Crystal record: ZrTaWMo (Pm)

This crystal was built from TiTaWMo (Pm; itself made from WMo by substitution) by replacing Ti by Zr.

The geometry is from r2SCAN (our DFT code, 500 eV cutoff) under symmetry constraints. Values from PBEsol (our DFT code) follow a separate relaxation.

Computing times, on virtual CPUs of a shared AMD EPYC server
Method | k-points | One run
r2SCAN (our DFT code) | 13×8×7 | 1.8 min on 1 CPU
PBEsol (our DFT code) | 13×8×7 | 67 s on 1 CPU
r2SCAN+rVV10 (VASP) | 13×8×7 | not given
TM (VASP) | 13×8×7 | not given
HSE06 (our DFT code) | 11×7×6 | 2 min on 4 CPUs
HSE12s (our DFT code) | 11×7×6 | 94 s on 4 CPUs
PBEsol+DMFT (w2dynamics) | 12×8×6 | not given
One run is the wall time to compute the 4-atom cell from scratch, at fixed geometry with those k-points, plus any analysis of its bands, orbitals and charges, which differs between methods. DMFT's k-points and times are for primitive cells, which can have fewer atoms, and one run covers its bands and all the iterations of its loop.

The plasma energy is the unscreened one, from the bands' slopes on the Fermi surface, which was sampled on a fine grid of its own, and not on the k-mesh. It is not the plasmon's energy, which is shifted by transitions between bands. Among metals that have been measured, Drude fits to optical data mostly come within 10% of such values for simple and noble metals. They are up to about 40% lower for transition metals and their compounds, and lower still for strongly correlated ones. The mean over directions is a root mean square. Spin-orbit coupling can matter with Ta and W: in tests on metals with 5d elements, it lowered the plasma energy by 5% typically and 17% at most. The resistivity is only the part that phonons cause in a perfect, ordered crystal, by the Boltzmann equation with harmonic phonons and no thermal expansion. In tests, half of 74 compounds measured 1.1 to 2 times r2SCAN's value, or 1.2 to 2.1 times PBEsol's, in part from their defects. A quarter measured more, carbides often several times as much, and a few about a third less than was computed. Spin-orbit coupling is left out, and can matter with Ta or W: in tests with Ta, W, Re, Ir and Pt, leaving it out put the resistivity 4 to 36% low. The mean over directions is the inverse of the mean conductivity, and is near a polycrystal's value.

data_ZrTaWMo
_symmetry_space_group_name_H-M 'Pm'
_symmetry_Int_Tables_number 6
_cell_length_a 2.911
_cell_length_b 4.548
_cell_length_c 5.426
_cell_angle_alpha 90
_cell_angle_beta 100.98
_cell_angle_gamma 90
loop_
_atom_site_label
_atom_site_fract_x
_atom_site_fract_y
_atom_site_fract_z
Zr1 0.7685 0.5 0.2462
Mo1 0.0103 0 0.9894
Ta1 0.4852 0 0.5098
W1 0.236 0.5 0.7545

Formation energy (eV/atom): r2SCAN gives 0.078, PBEsol gives 0.050
Volume per atom (Å³): r2SCAN gives 17.63, PBEsol gives 17.20
Resistivity from phonons at 300 K (mean over directions), in μΩ cm: r2SCAN gives 20.8, PBEsol gives 18.2
Drude plasma energy (mean over directions), in eV: r2SCAN gives 6.20, PBEsol gives 6.39

It has no band gap in r2SCAN. It has none in HSE06 or HSE12s either. Dynamical mean-field theory (PBEsol+DMFT in w2dynamics; U = 3.2 eV and J = 0.53 eV on Mo d) describes the paramagnet at 600 K. Such results depend on U and J. The paramagnet is a Fermi liquid. It has a mass enhancement of 1.0 and no large unscreened d moment.

At 0 K, r2SCAN finds no imaginary vibration in a supercell of 120 atoms. In r2SCAN it is unstable against its elements.